FeNiPd3Au (Pmmm)

FeNiPd3Au was derived from Fe2Pd3Au (Cmmm) by making a 1 + 1 superlattice of Fe and Ni (100) planes ({110} on the underlying tetragonal axes).

Method
We optimised the atoms and lattice with plane-wave PBEsol in VASP, keeping the symmetry. We then ran r2SCAN (VASP) and GAM (VASP) on the result. For comparison we relaxed it with the machine-learned potential PET-OMat-S.

Computing times, on virtual CPUs of a shared Intel Xeon server
Method | k-points | One run
PBEsol (VASP) | 8×8×3 | not given
GAM (VASP) | 8×8×3 | not given
r2SCAN (VASP) | 8×8×3 | not given
PET-OMat-S | n/a | under 1 s on 1 CPU
PBEsol+DMFT (w2dynamics) | 10×10×4 | 22 min on 16 CPUs
One run is the wall time to compute the 12-atom cell from scratch, at fixed geometry with those k-points, plus any analysis of its bands, orbitals and charges, which differs between methods. DMFT's k-points and times are for primitive cells, which can have fewer atoms, and one run covers its bands and all the iterations of its loop.

GAM is a nonseparable gradient functional of the Minnesota family, made for molecules, including those with transition metals. The density of states is a broadened average over interpolated bands, and can be 20% or more from the value at the Fermi level itself. The spins were started parallel, and another order may lie lower.

Structure
The crystal is orthorhombic, Pmmm (No. 47), with a = 3.791 Å, b = 3.833 Å, c = 11.491 Å. Its sites are Ni 2q (0, 0, 0.3262); Fe 2r (0, 1/2, 0.1785); Pd 1d (1/2, 0, 1/2), 1f (1/2, 1/2, 0), 2s (1/2, 0, 0.1710), 2t (1/2, 1/2, 0.3288); Au 1a (0, 0, 0), 1g (0, 1/2, 1/2).

Stability
At 0 K, PET-OMat-S finds no imaginary vibration in a supercell of 48 atoms.

Properties
Property | Method and value
Formation energy (eV/atom) | PBEsol gives −0.041, PET-OMat-S gives −0.062
Spin moment per atom (μB) | PBEsol gives 0.78, r2SCAN gives 0.83, GAM gives 0.79
Volume per atom (Å³) | PBEsol gives 13.91, PET-OMat-S gives 14.61
Bulk modulus (GPa) | PET-OMat-S gives 154
Density of states within 0.4 eV of E_F (states/eV per atom) | PBEsol gives 0.92, r2SCAN gives 0.70, GAM gives 0.83

It has no band gap in PBEsol, and the states at the Fermi level are mainly Pd d and Ni d. Dynamical mean-field theory (PBEsol+DMFT in w2dynamics; U = 6.6 eV and J = 0.82 eV on Fe d; U = 8.5 eV and J = 0.93 eV on Ni d; U = 5.1 eV and J = 0.7 eV on Pd d) describes the paramagnet at 600 K. Such results depend on U and J. The paramagnet is a metal whose carriers scatter strongly off the large moments of Fe, so no mass enhancement is given. It has unscreened d moments of up to 2.9 μB.